Computed properties of Ti2WAl9 (P4/mmm)

The starting structure is that of TiAl3 (Pm-3m), with 1/3 of the Ti replaced by W in one ordered arrangement.

How was it computed?
Structure relaxed by PBEsol in the program VASP. Relaxed separately: the machine-learned potential PET-OMat-S.

Computing times, on virtual CPUs of a shared server
Method | k-points | One run
PBEsol (VASP) | 9×9×3 | 3.4 min on 1 CPU
r2SCAN (VASP) | 9×9×3 | 4.8 min on 2 CPUs
PET-OMat-S | n/a | under 1 s on 1 CPU
One run is the wall time to compute the 12-atom cell from scratch, at fixed geometry with those k-points, plus any analysis of its bands, orbitals and charges, which differs between methods.

The density of states is a broadened average over interpolated bands, and can be 20% or more from the value at the Fermi level itself. The k-mesh alone can make changes of about 3% in the density of states, so its trend here is hardly resolved.

What does the calculation predict?
Formation energy (eV/atom): PBEsol gives −0.236, PET-OMat-S gives −0.228
Volume per atom (Å³): PBEsol gives 15.28, PET-OMat-S gives 15.64
Bulk modulus (GPa): PET-OMat-S gives 109
Density of states within 0.4 eV of E_F (states/eV per atom): PBEsol gives 0.60

It has no band gap in PBEsol, and the states at the Fermi level are mainly Ti d and W d. The force field EAM disagrees on the bulk modulus, giving 76 GPa.

What is known of its stability?
At 0 K, PET-OMat-S finds it unstable, with imaginary vibration in a supercell of 48 atoms (down to 60i cm⁻¹).

Where are the atoms?
The crystal is tetragonal (P4/mmm). Its primitive cell in extended XYZ format, in Å:
12
Lattice="0 2.7995 -2.7995 0 2.7995 2.7995 11.6967 0 0" pbc="T T T"
Al 0 2.8 0
Al 1.887 1.4 -1.4
Al 1.887 1.4 1.4
Al 3.842 2.8 0
Al 5.848 1.4 -1.4
Al 5.848 1.4 1.4
Al 7.855 2.8 0
Al 9.81 1.4 -1.4
Al 9.81 1.4 1.4
Ti 3.901 0 0
Ti 7.796 0 0
W 0 0 0